Relaxed structures: Hg2Zn3S5

One point defect at a time was put into Hg2Zn3S5: Hg-on-S antisite (site 2 of 5); H interstitial. The perfect cell has 30 atoms. Its lattice was held, and the atoms relaxed.

Hg2Zn3S5 (P1), relaxed in PBEsol:
30
Lattice="-5.8601 3.3833 -0.0001 -0.0001 6.7666 -0.0001 -0.0002 2.2558 -16.2775" pbc="T T T"
S 0 2.258 -13.881
S -1.953 5.641 -13.881
S -3.907 9.025 -13.881
Hg -1.953 3.385 -12.777
Hg -3.906 6.769 -12.777
Hg 0 6.769 -12.777
S -1.953 3.381 -10.277
S -3.907 6.765 -10.277
S 0 6.765 -10.277
Zn -3.907 4.509 -9.556
Zn 0 4.509 -9.556
Zn -1.953 7.893 -9.556
S -3.907 4.512 -7.235
S 0 4.512 -7.235
S -1.954 7.896 -7.235
Zn -1.954 3.385 -6.513
Zn -3.907 6.768 -6.513
Zn 0 6.768 -6.513
S -1.954 3.384 -4.199
S -3.907 6.767 -4.2
S 0 6.767 -4.199
Zn 0 2.256 -3.483
Zn -1.954 5.639 -3.483
Zn -3.907 9.023 -3.483
S 0 2.254 -1.174
S -1.954 5.637 -1.174
S -3.907 9.021 -1.174
Hg -1.954 3.381 -0.085
Hg -3.907 6.765 -0.085
Hg 0 6.765 -0.085

A neutral Hg-on-S antisite (site 2 of 5) in Hg2Zn3S5 (P1), 30-atom cell, relaxed in PBEsol:
30
Lattice="-5.8601 3.3833 -0.0001 -0.0001 6.7666 -0.0001 -0.0002 2.2558 -16.2775" pbc="T T T"
S -1.954 5.642 -13.894
S -0.003 2.254 -13.839
S -3.904 9.021 -13.839
Hg -1.953 3.404 -12.776
Hg -3.898 6.76 -12.78
Hg -0.008 6.76 -12.78
S -3.906 6.755 -10.259
S -0.002 6.755 -10.259
S -1.954 3.373 -10.249
Zn -3.914 4.504 -9.587
Zn -5.854 7.888 -9.586
Zn -1.954 7.877 -9.588
S -3.918 4.512 -7.239
S -5.851 7.895 -7.239
S -1.954 7.87 -7.244
Zn -1.955 3.37 -6.8
Zn -3.908 6.761 -6.529
Zn -0.001 6.761 -6.529
S -3.899 6.781 -4.238
S -0.006 6.783 -4.237
Hg -1.952 3.403 -4.104
Zn -5.641 5.534 -3.434
Zn -1.952 5.905 -3.411
Zn -4.125 8.917 -3.436
S -5.841 5.628 -1.176
S -1.953 5.66 -1.162
S -3.924 9.012 -1.179
Hg -1.953 3.377 -0.09
Hg -5.855 3.385 -0.029
Hg -3.91 6.77 -0.029

A neutral H interstitial in Hg2Zn3S5 (P1), 30-atom cell, relaxed in PBEsol:
31
Lattice="-5.8601 3.3833 -0.0001 -0.0001 6.7666 -0.0001 -0.0002 2.2558 -16.2775" pbc="T T T"
S -3.974 9.291 -14.036
S -0.175 2.284 -13.899
S -1.906 5.662 -13.9
Hg -3.967 6.909 -13.657
Hg -2.059 3.454 -12.72
Hg -0.032 6.842 -12.722
S -2.022 3.393 -10.225
S -0.057 6.776 -10.226
S -3.969 6.773 -10.135
Zn -3.97 4.402 -9.494
Zn -0.172 4.581 -9.512
Zn -1.906 7.964 -9.511
H -3.969 6.793 -8.758
S -3.969 4.538 -7.19
S -0.058 4.53 -7.204
S -2.02 7.913 -7.203
Zn -2.013 3.404 -6.502
Zn -0.065 6.787 -6.502
Zn -3.969 6.792 -6.434
S -2.011 3.407 -4.215
S -3.969 6.799 -4.167
S -0.066 6.79 -4.216
Zn -0.076 2.272 -3.505
Zn -2.002 5.656 -3.506
Zn -3.969 9.073 -3.504
S -0.041 2.231 -1.223
S -2.039 5.615 -1.223
S -3.971 9.154 -1.222
Hg -3.97 6.875 -0.276
Hg -1.941 3.359 -0.106
Hg -0.14 6.742 -0.102
